Tetragonal Mo2Co3Cu3 from first principles

This crystal was derived from Fe2Co3Cu3 (P-4m2; itself made from Ni3Fe by substitution) by replacing Fe by Mo.

Structure relaxed by PBEsol in the program GPAW. Relaxed separately: the machine-learned potential MACE-MPA-0.

Computing times, on virtual CPUs of a shared Intel Xeon server
Method | k-points | One run
PBEsol (GPAW) | 11×11×6 | 1.8 min on 8 CPUs
r2SCAN (VASP) | 11×11×6 | not given
MACE-MPA-0 | n/a | under 1 s on 1 CPU
One run is the wall time to compute the 8-atom cell from scratch, at fixed geometry with those k-points, plus any analysis of its bands, orbitals and charges, which differs between methods.

The properties listed below are for a state with no moment on Co. The density of states is a broadened average over interpolated bands, and can be 20% or more from the value at the Fermi level itself.

The crystal is tetragonal (P-4m2). Its primitive cell in JSON:
{"lattice_angstrom": [[2.5455, 0.0, 2.5455], [2.5455, 0.0, -2.5455], [0.0, 7.3136, 0.0]], "species": ["Mo", "Mo", "Co", "Co", "Co", "Cu", "Cu", "Cu"], "fractional": [[0.0, 0.0, 0.0], [0.0, 0.0, 0.5], [0.5, 0.5, 0.0], [0.5, 0.0, 0.2541], [0.0, 0.5, 0.7459], [0.0, 0.5, 0.2461], [0.5, 0.5, 0.5], [0.5, 0.0, 0.7539]]}

Formation energy (eV/atom): PBEsol gives 0.291, MACE-MPA-0 gives 0.251
Volume per atom (Å³): PBEsol gives 11.85, MACE-MPA-0 gives 12.30
Bulk modulus (GPa): MACE-MPA-0 gives 195
Density of states at E_F (states/eV per atom): PBEsol gives 1.47

It has no band gap in PBEsol, and the states at the Fermi level are mainly Co d and Mo d.

At 0 K, MACE-MPA-0 finds no imaginary vibration in a supercell of 32 atoms. In PBEsol it is unstable against its elements.